Computed properties of SnGe9Si2 (P3m1)

The starting structure is that of Ge (P6_3/mmc), with 1/12 of the Ge replaced by Sn and 1/6 of the Ge replaced by Si in one ordered arrangement.

r2SCAN: meta-GGA DFT (our DFT code), gave the structure
PBEsol: plane-wave DFT (our DFT code), relaxed for itself

Computing times, on virtual CPUs of a shared AMD EPYC server
Method | k-points | One run
r2SCAN (our DFT code) | 9×9×2 | 1.8 min on 1 CPU
r2SCAN (GPAW) | 9×9×2 | not given
PBEsol (our DFT code) | 9×9×2 | 66 s on 1 CPU
HLE17 (VASP) | 9×9×2 | not given
HSE03 (our DFT code) | 5×5×1 | 68 s on 2 CPUs
HSE06 (our DFT code) | 9×9×2 | 1.8 min on 8 CPUs
One run is the wall time to compute the 12-atom cell from scratch, at fixed geometry with those k-points, plus any analysis of its bands, orbitals and charges, which differs between methods.

For the thermal conductivity, force constants were fitted to randomly displaced supercells, with k-meshes of their own, for the phonons' Boltzmann equation with three-phonon, four-phonon and isotope scattering. The crystal is perfect, ordered and at its 0 K volume, and conduction and scattering by electrons are left out. With r2SCAN or PBEsol, half of about 90 measured crystals came within a fifth and nine in ten within a factor of 2, not counting the softest and most anharmonic, for which no value is given. Where a gap was too narrow for Born charges, long-range dipole forces are left out, which in tests changed a value by up to about 10%. A random alloy can conduct several times less than an ordered one, and tens of times less if its masses differ widely.

The crystal is trigonal (P3m1). Its primitive cell in POSCAR format:
SnGe9Si2
1.0
4.0172 0 0
-2.0086 3.479 0
0 0 19.9517
Si Ge Sn
2 9 1
Direct
0.6667 0.3333 0.1397
0.3333 0.6667 0.5254
0.6667 0.3333 0.0184
0.3333 0.6667 0.1781
0.6667 0.3333 0.3638
0.6667 0.3333 0.4869
0.3333 0.6667 0.6467
0.6667 0.3333 0.6882
0.3333 0.6667 0.8531
0.6667 0.3333 0.812
0.3333 0.6667 0.9769
0.3333 0.6667 0.3109

Property | Method and value
Formation energy (eV/atom) | r2SCAN gives 0.056, PBEsol gives 0.051
Volume per atom (Å³) | r2SCAN gives 23.24, PBEsol gives 23.15
Mean lattice thermal conductivity at 300 K (W/(m K)) | r2SCAN gives 31.2, PBEsol gives 21.4
Bulk modulus (GPa) | PBEsol gives 67

It has no band gap in r2SCAN. It has none in HSE06 either.

At 0 K, r2SCAN finds no imaginary vibration at the zone centre. In r2SCAN it is unstable against its elements.